Relaxed structures: SrY2H8

Superlattices of SrY2H8 and SrLu2H8 were built with (100) interfaces. Each has n planes of Y and then n of Lu, and n was varied. Indices refer to the conventional cell of the ordered crystal (P4/mmm). Each stands free: its atoms and lattice relaxed, so the two kinds of layer share one in-plane lattice. The two pure crystals are given unstrained, in the same structure.

SrY2H8 (P4/mmm), unstable to distortion according to a learned potential, relaxed in SOGGA (VASP):
{"group": "P4/mmm", "cell": {"a": 5.206, "c": 5.8}, "sites": [["H", "8r", 0.2438, 0.2438, 0.2892], ["Sr", "1a", 0, 0, 0], ["Y", "2e", 0, 0.5, 0.5]]}

SrYLuH8 (Pmmm), 1 + 1 superlattice, unstable to distortion according to a learned potential, relaxed in PBEsol (GPAW):
{"group": "Pmmm", "cell": {"a": 5.068, "b": 5.17, "c": 5.789}, "sites": [["H", "8A", 0.2499, 0.2409, 0.2914], ["Lu", "1d", 0.5, 0, 0.5], ["Sr", "1a", 0, 0, 0], ["Y", "1g", 0, 0.5, 0.5]]}

SrYLuH8 (Pmmm), 1 + 1 superlattice, unstable to distortion according to a learned potential, relaxed in SOGGA (VASP):
{"group": "Pmmm", "cell": {"a": 5.052, "b": 5.164, "c": 5.792}, "sites": [["H", "8A", 0.2503, 0.2411, 0.2909], ["Lu", "1d", 0.5, 0, 0.5], ["Sr", "1a", 0, 0, 0], ["Y", "1g", 0, 0.5, 0.5]]}

SrYLuH8 (Pmm2), 2 + 2 superlattice, unstable to distortion according to a learned potential, relaxed in PBEsol (GPAW):
{"group": "Pmm2", "cell": {"a": 5.107, "b": 5.798, "c": 10.224}, "sites": [["H", "4i", 0.2409, 0.2912, 0.3719], ["H", "4i", 0.245, 0.2883, 0.6214], ["H", "4i", 0.2465, 0.2944, 0.1242], ["H", "4i", 0.2504, 0.2917, 0.8825], ["Lu", "1b", 0, 0.5, 0.2478], ["Lu", "1d", 0.5, 0.5, 0.0036], ["Sr", "1a", 0, 0, 0.0038], ["Sr", "1a", 0, 0, 0.4963], ["Y", "1b", 0, 0.5, 0.7522], ["Y", "1d", 0.5, 0.5, 0.4964]]}

SrYLuH8 (Pmm2), 2 + 2 superlattice, unstable to distortion according to a learned potential, relaxed in SOGGA (VASP):
{"group": "Pmm2", "cell": {"a": 5.098, "b": 5.809, "c": 10.206}, "sites": [["H", "4i", 0.2412, 0.2909, 0.3718], ["H", "4i", 0.2452, 0.288, 0.6215], ["H", "4i", 0.2467, 0.2941, 0.1244], ["H", "4i", 0.2506, 0.2914, 0.8824], ["Lu", "1b", 0, 0.5, 0.2478], ["Lu", "1d", 0.5, 0.5, 0.0035], ["Sr", "1a", 0, 0, 0.0038], ["Sr", "1a", 0, 0, 0.4963], ["Y", "1b", 0, 0.5, 0.7521], ["Y", "1d", 0.5, 0.5, 0.4964]]}

SrLu2H8 (P4/mmm), unstable to distortion according to a learned potential, relaxed in PBEsol (GPAW):
{"group": "P4/mmm", "cell": {"a": 5.018, "c": 5.781}, "sites": [["H", "8r", 0.2475, 0.2475, 0.2929], ["Lu", "2e", 0, 0.5, 0.5], ["Sr", "1a", 0, 0, 0]]}

SrLu2H8 (P4/mmm), unstable to distortion according to a learned potential, relaxed in SOGGA (VASP):
{"group": "P4/mmm", "cell": {"a": 5.013, "c": 5.783}, "sites": [["H", "8r", 0.2478, 0.2478, 0.2923], ["Lu", "2e", 0, 0.5, 0.5], ["Sr", "1a", 0, 0, 0]]}
